Relaxed structures: IrIn2

In IrIn2, every In atom was replaced by Al, Zn or Ga. Each began in the structure of IrIn2, and the atoms and the lattice relaxed within its symmetry.

IrIn2 (Fm-3m), relaxed in AM05+SOC (VASP):
{"group": "Fm-3m", "cell": {"a": 6.321}, "sites": [["In", "8c", 0.25, 0.25, 0.25], ["Ir", "4a", 0, 0, 0]]}

IrIn2 (Fm-3m), relaxed in revTPSS (VASP):
{"group": "Fm-3m", "cell": {"a": 6.328}, "sites": [["In", "8c", 0.25, 0.25, 0.25], ["Ir", "4a", 0, 0, 0]]}

IrIn2 (Fm-3m), relaxed in optB88-vdW (SIESTA):
{"group": "Fm-3m", "cell": {"a": 6.453}, "sites": [["In", "8c", 0.25, 0.25, 0.25], ["Ir", "4a", 0, 0, 0]]}

IrAl2 (Fm-3m), relaxed in AM05+SOC (VASP):
{"group": "Fm-3m", "cell": {"a": 5.842}, "sites": [["Al", "8c", 0.25, 0.25, 0.25], ["Ir", "4a", 0, 0, 0]]}

IrAl2 (Fm-3m), relaxed in revTPSS (VASP):
{"group": "Fm-3m", "cell": {"a": 5.846}, "sites": [["Al", "8c", 0.25, 0.25, 0.25], ["Ir", "4a", 0, 0, 0]]}

IrAl2 (Fm-3m), relaxed in optB88-vdW (SIESTA):
{"group": "Fm-3m", "cell": {"a": 5.933}, "sites": [["Al", "8c", 0.25, 0.25, 0.25], ["Ir", "4a", 0, 0, 0]]}

IrZn2 (Fm-3m), unstable to distortion according to a learned potential, relaxed in r2SCAN (our DFT code) (doubtful: two programs disagree under PBEsol):
{"group": "Fm-3m", "cell": {"a": 5.835}, "sites": [["Ir", "4a", 0, 0, 0], ["Zn", "8c", 0.25, 0.25, 0.25]]}

IrZn2 (Fm-3m), unstable to distortion according to a learned potential, relaxed in PBEsol (our DFT code) (doubtful: two programs disagree under PBEsol):
{"group": "Fm-3m", "cell": {"a": 5.815}, "sites": [["Ir", "4a", 0, 0, 0], ["Zn", "8c", 0.25, 0.25, 0.25]]}

IrZn2 (Fm-3m), unstable to distortion according to a learned potential, relaxed in AM05+SOC (VASP):
{"group": "Fm-3m", "cell": {"a": 5.827}, "sites": [["Ir", "4a", 0, 0, 0], ["Zn", "8c", 0.25, 0.25, 0.25]]}

IrZn2 (Fm-3m), unstable to distortion according to a learned potential, relaxed in revTPSS (VASP):
{"group": "Fm-3m", "cell": {"a": 5.771}, "sites": [["Ir", "4a", 0, 0, 0], ["Zn", "8c", 0.25, 0.25, 0.25]]}

IrZn2 (Fm-3m), unstable to distortion according to a learned potential, relaxed in optB88-vdW (SIESTA):
{"group": "Fm-3m", "cell": {"a": 5.921}, "sites": [["Ir", "4a", 0, 0, 0], ["Zn", "8c", 0.25, 0.25, 0.25]]}

IrGa2 (Fm-3m), relaxed in AM05+SOC (VASP):
{"group": "Fm-3m", "cell": {"a": 5.862}, "sites": [["Ga", "8c", 0.25, 0.25, 0.25], ["Ir", "4a", 0, 0, 0]]}

IrGa2 (Fm-3m), relaxed in revTPSS (VASP):
{"group": "Fm-3m", "cell": {"a": 5.857}, "sites": [["Ga", "8c", 0.25, 0.25, 0.25], ["Ir", "4a", 0, 0, 0]]}

IrGa2 (Fm-3m), relaxed in optB88-vdW (SIESTA):
{"group": "Fm-3m", "cell": {"a": 5.96}, "sites": [["Ga", "8c", 0.25, 0.25, 0.25], ["Ir", "4a", 0, 0, 0]]}
